Relaxed structures: K2CaC2O6

The amount of Al in K2CaC2O6 was varied, by putting it in place of one C atom in cells of 44 and 22 atoms. In each cell the atoms and the lattice relaxed.

Al substituting for C in K2CaC2O6 (R-3m), 12.5% Al, spin-polarized, relaxed in r2SCAN (VASP):
{"group": "R3m", "cell": {"a": 10.972, "c": 17.948}, "sites": [["Al", "3a", 0, 0, 0.9243], ["C", "3a", 0, 0, 0.0888], ["C", "9b", 0.1674, 0.3347, 0.4203], ["C", "9b", 0.1679, 0.3359, 0.243], ["Ca", "3a", 0, 0, 0.4973], ["Ca", "9b", 0.1677, 0.3354, 0.8326], ["K", "3a", 0, 0, 0.288], ["K", "3a", 0, 0, 0.7071], ["K", "9b", 0.0054, 0.5027, 0.2905], ["K", "9b", 0.1675, 0.3349, 0.0445], ["O", "9b", 0.0882, 0.1764, 0.9224], ["O", "9b", 0.0991, 0.1982, 0.4203], ["O", "9b", 0.136, 0.068, 0.0879], ["O", "9b", 0.1943, 0.0971, 0.5773], ["O", "18c", 0.0324, 0.2678, 0.2433], ["O", "18c", 0.0994, 0.4029, 0.4198]]}

Al substituting for C in K2CaC2O6 (R-3m), 12.5% Al, spin-polarized, relaxed in PBEsol (VASP):
{"group": "R3m", "cell": {"a": 10.942, "c": 17.977}, "sites": [["Al", "3a", 0, 0, 0.9249], ["C", "3a", 0, 0, 0.0902], ["C", "9b", 0.1674, 0.3348, 0.4205], ["C", "9b", 0.1681, 0.3363, 0.2423], ["Ca", "3a", 0, 0, 0.4969], ["Ca", "9b", 0, 0.5, 0.5001], ["K", "3a", 0, 0, 0.286], ["K", "3a", 0, 0, 0.7074], ["K", "9b", 0.0002, 0.5001, 0.7111], ["K", "9b", 0.0032, 0.5016, 0.2895], ["O", "9b", 0.0891, 0.1781, 0.9231], ["O", "9b", 0.0988, 0.1976, 0.4204], ["O", "9b", 0.1367, 0.0683, 0.0894], ["O", "9b", 0.1932, 0.0966, 0.5765], ["O", "18c", 0.032, 0.2679, 0.2426], ["O", "18c", 0.0991, 0.4033, 0.42]]}

Al substituting for C in K2CaC2O6 (R-3m), 25% Al, spin-polarized, relaxed in r2SCAN (VASP):
22
Lattice="-5.5383 0 0 -2.7691 0 -4.7963 0 -12.0632 3.1975" pbc="T T T"
K -5.551 -2.265 -3.184
O -2.806 -1.35 -2.881
O -7.131 -4.547 -2.757
O -4.392 -4.547 -2.029
Ca -2.782 -12.026 -1.585
K -2.782 -8.363 -1.585
Al -2.782 -4.54 -1.585
C -2.782 -1.335 -1.585
O -5.601 -7.559 -1.281
O -1.647 -1.35 -0.958
O -3.892 -1.35 -0.916
O -6.678 -10.659 -0.628
O -4.432 -10.659 -0.641
C -5.551 -10.665 0.014
C -5.551 -7.549 0.014
O -2.361 -4.547 0.031
K -5.551 -3.486 0.014
O -4.405 -7.559 0.618
O -1.109 -7.559 0.704
O -5.543 -10.659 1.311
K -2.782 -9.889 1.613
Ca -2.782 -6.115 1.613

Al substituting for C in K2CaC2O6 (R-3m), 25% Al, spin-polarized, relaxed in PBEsol (VASP):
22
Lattice="-5.5307 0 0 -2.7654 0 -4.7897 0 -12.0539 3.1932" pbc="T T T"
Ca -5.543 -6.069 -3.179
K -5.543 -2.32 -3.179
O -2.803 -1.333 -2.88
O -7.104 -4.538 -2.751
O -4.393 -4.538 -2.042
Ca -2.778 -12.025 -1.583
K -2.778 -8.305 -1.583
Al -2.778 -4.526 -1.583
C -2.778 -1.32 -1.583
O -5.585 -7.558 -1.284
O -1.642 -1.333 -0.955
O -3.89 -1.333 -0.913
O -6.672 -10.66 -0.629
O -4.422 -10.66 -0.642
C -5.543 -10.668 0.014
C -5.543 -7.547 0.014
O -2.369 -4.538 0.045
K -5.543 -3.549 0.014
O -4.399 -7.558 0.627
O -1.116 -7.558 0.698
O -5.536 -10.66 1.313
K -2.778 -9.872 1.61
